Relaxed structures: LiBGeO4

In LiBGeO4, every Ge atom was replaced by Si or Pb. Each began in the structure of LiBGeO4, and the atoms and the lattice relaxed within its symmetry.

LiBSiO4 (I-4), relaxed in PBE (VASP):
{"group": "I-4", "cell": {"a": 4.44, "c": 6.899}, "sites": [["B", "2c", 0, 0.5, 0.25], ["Li", "2b", 0, 0, 0.5], ["O", "8g", 0.1536, 0.2724, 0.1281], ["Si", "2a", 0, 0, 0]]}

LiBSiO4 (I-4), held on the lattice of LiBGeO4, relaxed in PBE (VASP):
{"group": "I-4", "cell": {"a": 4.551, "c": 6.989}, "sites": [["B", "2c", 0, 0.5, 0.25], ["Li", "2b", 0, 0, 0.5], ["O", "8g", 0.1411, 0.2716, 0.1277], ["Si", "2a", 0, 0, 0]]}
